Mg6Se5Te (R3)

This crystal was derived from Cd6Se5Te (R3; itself made from CdSe by substitution) by replacing Cd by Mg.

The geometry is from LDA (VASP, 450 eV cutoff) under symmetry constraints. Single-point runs followed with the hybrid HSEsol (VASP). Values from the machine-learned potential PET-OMAD-S follow a separate relaxation.

Computing times, on virtual CPUs of a shared server
Method | k-points | One run
LDA (VASP) | 4×4×4 | 2.3 min on 1 CPU
HSEsol (VASP) | 2×2×2 | 6.2 min on 1 CPU
PET-OMAD-S | n/a | under 1 s on 1 CPU
One run is the wall time to compute the 12-atom cell from scratch, at fixed geometry with those k-points, plus any analysis of its bands, orbitals and charges, which differs between methods.

Spin-orbit coupling is left out of the properties listed below, though the crystal holds Te.

Property | Method and value
Band gap (eV) | LDA gives 2.31, HSEsol gives 3.35
Formation energy (eV/atom) | LDA gives −1.170, PET-OMAD-S gives −1.147
Volume per atom (Å³) | LDA gives 26.47, PET-OMAD-S gives 27.24
Bulk modulus (GPa) | PET-OMAD-S gives 42
Harmonic-mean electron mass (m_e) | LDA gives 0.184
Harmonic-mean hole mass (m_e) | LDA gives 0.56

In LDA the gap is direct; the valence edge is mainly Se p and Te p; the conduction edge is mainly Se s and Mg s.

At 0 K, PET-OMAD-S finds no imaginary vibration at the zone centre.

The crystal is trigonal (R3). Its primitive cell in fractional coordinates:
a, b, c = 8.029, 8.029, 8.029 Å; α, β, γ = 54.34°, 54.34°, 54.34°
Se 0.9614 0.9614 0.9614
Se 0.7932 0.1205 0.4652
Se 0.1205 0.4652 0.7932
Se 0.6213 0.6213 0.6213
Se 0.4652 0.7932 0.1205
Mg 0.8362 0.8362 0.8362
Mg 0.979 0.3402 0.6861
Mg 0.1599 0.1599 0.1599
Mg 0.3402 0.6861 0.979
Mg 0.4952 0.4952 0.4952
Mg 0.6861 0.979 0.3402
Te 0.2935 0.2935 0.2935